Crystal record: Na2CuRhCl6 (R3)

Na2CuRhCl6 was built from Na2LiRhCl6 (R3) by replacing Li by Cu.

HSE06: hybrid DFT (our DFT code), gave the structure
r2SCAN: meta-GGA DFT (our DFT code), relaxed for itself
PET-OMat-S+D3(BJ): machine-learned potential, relaxed for itself
r2SCAN+D3(BJ): meta-GGA DFT (our DFT code), relaxed for itself

Computing times, on virtual CPUs of a shared AMD EPYC server
Method | k-points | One run
HSE06 (our DFT code) | 3×3×3 | 64 s on 1 CPU
r2SCAN (our DFT code) | 5×5×5 | 82 s on 1 CPU
r2SCAN+D3(BJ) (our DFT code) | 5×5×5 | 47 s on 1 CPU
mBEEF (VASP) | 5×5×5 | not given
DD-r2SCANH (our DFT code) | 3×3×3 | 51 s on 2 CPUs
PET-OMat-S+D3(BJ) | n/a | under 1 s on 1 CPU
One run is the wall time to compute the 10-atom cell from scratch, at fixed geometry with those k-points, plus any analysis of its bands, orbitals and charges, which differs between methods. One run of DD-r2SCANH (our DFT code) leaves out the run for its permittivity. Semilocal runs correct the energies, forces and stresses of HSE06 (our DFT code) for a coarse k-mesh, and a single run's time leaves them out.

An atom moved by 0.9 Å as the cell relaxed, so its bonds may not be those that it was built with. The HSE06 k-mesh is coarse, which can put its gap about 0.05 eV off.

Property | HSE06 | r2SCAN | PET-OMat-S+D3(BJ) | r2SCAN+D3(BJ)
Band gap (eV) | 2.85 | 1.42 | n/a | 1.43
Formation energy (eV/atom) | −1.248 | −1.287 | −1.283 | −1.321
Volume per atom (Å³) | 23.76 | 22.72 | 21.67 | 21.80
Bulk modulus (GPa) | n/a | n/a | 26 | n/a
Harmonic-mean electron mass (m_e) | n/a | 1.953 | n/a | 1.744
Shear modulus (GPa) | n/a | n/a | 9 | n/a

The hybrid DD-r2SCANH in our DFT code disagrees on the band gap, giving 3.73 eV.

At 0 K, HSE06 finds no imaginary vibration at the zone centre.

The crystal is trigonal (R3). Its primitive cell in extended XYZ format, in Å:
10
Lattice="-6.2529 3.312 1.9122 -6.2529 0 -3.8244 -6.2529 -3.312 1.9122" pbc="T T T"
Cu -14.71 0 0
Na -18.516 0 0
Na -9.529 0 0
Cl -8.248 2.477 0.196
Cl -8.248 -1.408 2.047
Cl -8.248 -1.069 -2.243
Cl -11.016 0.829 -2.12
Cl -11.016 1.421 1.778
Cl -11.016 -2.25 0.342
Rh -3.421 0 0

Na has 6 Cl at 2.72 to 2.94 Å; Cu has 3 Cl at 2.28 Å; Rh has 6 Cl at 2.32 to 2.38 Å.